Relaxed structures: Rb4PtAs2

In Rb4PtAs2, a fraction x of the As atoms was replaced by P. Every composition used one cell of 14 atoms with 4 of these sites, and the atoms and the lattice relaxed.

Rb4PtAs2 (C2/m), relaxed in r2SCAN (VASP):
{"group": "C2/m", "cell": {"a": 10.172, "b": 5.874, "c": 9.995, "beta": 109.82}, "sites": [["As", "4i", 0.0829, 0, 0.2489], ["Pt", "2a", 0, 0, 0], ["Rb", "4i", 0.1314, 0.5, 0.8941], ["Rb", "4i", 0.2089, 0, 0.6267]]}

Rb4PtAs2 (C2/m), relaxed in PBEsol (VASP):
{"group": "C2/m", "cell": {"a": 10.052, "b": 5.804, "c": 9.903, "beta": 109.76}, "sites": [["As", "4i", 0.0836, 0, 0.2507], ["Pt", "2a", 0, 0, 0], ["Rb", "4i", 0.1308, 0.5, 0.8926], ["Rb", "4i", 0.209, 0, 0.6271]]}

Rb8Pt2As3P (Cm), relaxed in PBEsol (VASP):
{"group": "Cm", "cell": {"a": 18.774, "b": 5.79, "c": 10.026, "beta": 100.28}, "sites": [["As", "2a", 0.123, 0, 0.0396], ["As", "2a", 0.127, 0.5, 0.5437], ["As", "2a", 0.374, 0, 0.4573], ["P", "2a", 0.3756, 0.5, 0.9593], ["Pt", "2a", 0.0005, 0.5, 0.5001], ["Pt", "2a", 0.4956, 0.5, 0.9986], ["Rb", "2a", 0.0544, 0.5, 0.1858], ["Rb", "2a", 0.0546, 0, 0.6838], ["Rb", "2a", 0.1863, 0, 0.3944], ["Rb", "2a", 0.189, 0.5, 0.8976], ["Rb", "2a", 0.3149, 0, 0.1003], ["Rb", "2a", 0.3157, 0.5, 0.61], ["Rb", "2a", 0.4438, 0.5, 0.3139], ["Rb", "2a", 0.4456, 0, 0.8158]]}

Rb4PtAsP (C2/m), relaxed in PBEsol (VASP):
{"group": "C2/m", "cell": {"a": 18.603, "b": 5.774, "c": 10.005, "beta": 100.37}, "sites": [["As", "4i", 0.1262, 0, 0.2094], ["P", "4i", 0.124, 0.5, 0.7074], ["Pt", "4i", 0.2452, 0.5, 0.7486], ["Rb", "4i", 0.0632, 0.5, 0.358], ["Rb", "4i", 0.0649, 0, 0.8513], ["Rb", "4i", 0.1932, 0.5, 0.0627], ["Rb", "4i", 0.1946, 0, 0.5665]]}

Rb8Pt2AsP3 (Cm), relaxed in PBEsol (VASP):
{"group": "Cm", "cell": {"a": 18.437, "b": 5.759, "c": 9.974, "beta": 100.41}, "sites": [["As", "2a", 0.1255, 0, 0.0425], ["P", "2a", 0.1237, 0.5, 0.5406], ["P", "2a", 0.3734, 0.5, 0.9565], ["P", "2a", 0.3773, 0, 0.4603], ["Pt", "2a", 0.0005, 0.5, 0.5002], ["Pt", "2a", 0.4958, 0.5, 0.9987], ["Rb", "2a", 0.0563, 0, 0.6846], ["Rb", "2a", 0.0575, 0.5, 0.1869], ["Rb", "2a", 0.1866, 0.5, 0.8911], ["Rb", "2a", 0.1876, 0, 0.4002], ["Rb", "2a", 0.3144, 0.5, 0.6041], ["Rb", "2a", 0.317, 0, 0.1063], ["Rb", "2a", 0.4421, 0.5, 0.3135], ["Rb", "2a", 0.4422, 0, 0.8147]]}

Rb4PtP2 (C2/m), relaxed in r2SCAN (VASP):
{"group": "C2/m", "cell": {"a": 10.074, "b": 5.816, "c": 9.669, "beta": 110.31}, "sites": [["P", "4i", 0.0823, 0, 0.2468], ["Pt", "2a", 0, 0, 0], ["Rb", "4i", 0.1282, 0.5, 0.8845], ["Rb", "4i", 0.2097, 0, 0.6289]]}

Rb4PtP2 (C2/m), relaxed in PBEsol (VASP):
{"group": "C2/m", "cell": {"a": 9.945, "b": 5.742, "c": 9.573, "beta": 110.25}, "sites": [["P", "4i", 0.083, 0, 0.2488], ["Pt", "2a", 0, 0, 0], ["Rb", "4i", 0.1276, 0.5, 0.8826], ["Rb", "4i", 0.2096, 0, 0.629]]}
